Relaxed structures: Sc4ZnN3

The amount of Y in Sc4ZnN3 was varied, by putting it in place of one Sc atom (6-fold site) in cells of 48 and 16 atoms. In each cell the atoms and the lattice relaxed.

Y substituting for Sc (6-fold site) in Sc4ZnN3 (P63/mmc), 4.17% Y, relaxed in r2SCAN:
{"group": "P31m", "cell": {"a": 5.551, "c": 24.701}, "sites": [["N", "1a", 0, 0, 0.1088], ["N", "1a", 0, 0, 0.3931], ["N", "2b", "1/3", "2/3", 0.1088], ["N", "2b", "1/3", "2/3", 0.3931], ["N", "3c", 0, 0.3333, 0.4997], ["N", "3c", 0, 0.3432, 0.0022], ["N", "3c", 0, 0.6582, 0.8907], ["N", "3c", 0, 0.6667, 0.6063], ["Sc", "1a", 0, 0, 0.551], ["Sc", "2b", "1/3", "2/3", 0.551], ["Sc", "2b", "1/3", "2/3", 0.9486], ["Sc", "3c", 0, 0.3331, 0.1565], ["Sc", "3c", 0, 0.3333, 0.3454], ["Sc", "3c", 0, 0.3335, 0.654], ["Sc", "3c", 0, 0.3346, 0.8429], ["Sc", "3c", 0, 0.6655, 0.0534], ["Sc", "3c", 0, 0.6667, 0.4484], ["Y", "1a", 0, 0, 0.9481], ["Zn", "1a", 0, 0, 0.7484], ["Zn", "2b", "1/3", "2/3", 0.7484], ["Zn", "3c", 0, 0.6666, 0.2509]]}

Y substituting for Sc (6-fold site) in Sc4ZnN3 (P63/mmc), 4.17% Y, relaxed in PBEsol:
{"group": "P31m", "cell": {"a": 5.508, "c": 24.557}, "sites": [["N", "1a", 0, 0, 0.1092], ["N", "1a", 0, 0, 0.3928], ["N", "2b", "1/3", "2/3", 0.1091], ["N", "2b", "1/3", "2/3", 0.3928], ["N", "3c", 0, 0.3333, 0.4997], ["N", "3c", 0, 0.3431, 0.0023], ["N", "3c", 0, 0.6588, 0.8903], ["N", "3c", 0, 0.6666, 0.6065], ["Sc", "1a", 0, 0, 0.5506], ["Sc", "2b", "1/3", "2/3", 0.5506], ["Sc", "2b", "1/3", "2/3", 0.949], ["Sc", "3c", 0, 0.3333, 0.1557], ["Sc", "3c", 0, 0.3333, 0.3462], ["Sc", "3c", 0, 0.3334, 0.6532], ["Sc", "3c", 0, 0.3341, 0.8436], ["Sc", "3c", 0, 0.666, 0.0531], ["Sc", "3c", 0, 0.6667, 0.4487], ["Y", "1a", 0, 0, 0.9484], ["Zn", "1a", 0, 0, 0.7483], ["Zn", "2b", "1/3", "2/3", 0.7484], ["Zn", "3c", 0, 0.6666, 0.251]]}

Y substituting for Sc (6-fold site) in Sc4ZnN3 (P63/mmc), 4.17% Y, relaxed in HSE06:
{"group": "P31m", "cell": {"a": 5.544, "c": 24.83}, "sites": [["N", "1a", 0, 0, 0.6059], ["N", "1a", 0, 0, 0.8922], ["N", "2b", "1/3", "2/3", 0.6059], ["N", "2b", "1/3", "2/3", 0.8922], ["N", "3c", 0, 0.3333, 0.5003], ["N", "3c", 0, 0.3432, 0.9979], ["N", "3c", 0, 0.6579, 0.1083], ["N", "3c", 0, 0.6667, 0.3947], ["Sc", "1a", 0, 0, 0.4493], ["Sc", "2b", "1/3", "2/3", 0.0512], ["Sc", "2b", "1/3", "2/3", 0.4493], ["Sc", "3c", 0, 0.3331, 0.8446], ["Sc", "3c", 0, 0.3333, 0.6537], ["Sc", "3c", 0, 0.3334, 0.3469], ["Sc", "3c", 0, 0.3346, 0.1561], ["Sc", "3c", 0, 0.6655, 0.947], ["Sc", "3c", 0, 0.6667, 0.5514], ["Y", "1a", 0, 0, 0.0516], ["Zn", "1a", 0, 0, 0.2515], ["Zn", "2b", "1/3", "2/3", 0.2516], ["Zn", "3c", 0, 0.6667, 0.7491]]}

Y substituting for Sc (6-fold site) in Sc4ZnN3 (P63/mmc), 12.5% Y, relaxed in r2SCAN:
16
Lattice="3.2271 0 0 -1.6136 2.7948 0 0 0 24.9127" pbc="T T T"
Y 0 1.863 1.288
N 1.614 0.932 2.835
Sc 0 0 3.993
Zn 0 1.863 6.346
Sc 0 0 8.682
N 1.614 0.932 9.852
Sc 0 1.863 11.216
N 0 0 12.478
Sc 1.614 0.932 13.741
N 0 1.863 15.104
Sc 0 0 16.276
Zn 1.614 0.932 18.614
Sc 0 0 20.967
N 0 1.863 22.119
Sc 1.614 0.932 23.507
N 0 0 24.74

Y substituting for Sc (6-fold site) in Sc4ZnN3 (P63/mmc), 12.5% Y, relaxed in PBEsol:
16
Lattice="3.2019 0 0 -1.601 2.7729 0 0 0 24.7567" pbc="T T T"
Y 0 1.849 1.273
N 1.601 0.924 2.829
Sc 0 0 3.955
Zn 0 1.849 6.308
Sc 0 0 8.647
N 1.601 0.924 9.784
Sc 0 1.849 11.155
N 0 0 12.401
Sc 1.601 0.924 13.648
N 0 1.849 15.018
Sc 0 0 16.155
Zn 1.601 0.924 18.498
Sc 0 0 20.848
N 0 1.849 21.97
Sc 1.601 0.924 23.365
N 0 0 24.577

Y substituting for Sc (6-fold site) in Sc4ZnN3 (P63/mmc), 12.5% Y, relaxed in HSE06:
16
Lattice="3.222 0 0 -1.611 2.7903 0 0 0 25.0522" pbc="T T T"
Y 0 1.86 1.289
N 1.611 0.93 2.829
Sc 0 0 3.984
Zn 0 1.86 6.376
Sc 0 0 8.749
N 1.611 0.93 9.929
Sc 0 1.86 11.281
N 0 0 12.546
Sc 1.611 0.93 13.808
N 0 1.86 15.162
Sc 0 0 16.341
Zn 1.611 0.93 18.72
Sc 0 0 21.119
N 0 1.86 22.269
Sc 1.611 0.93 23.657
N 0 0 24.882
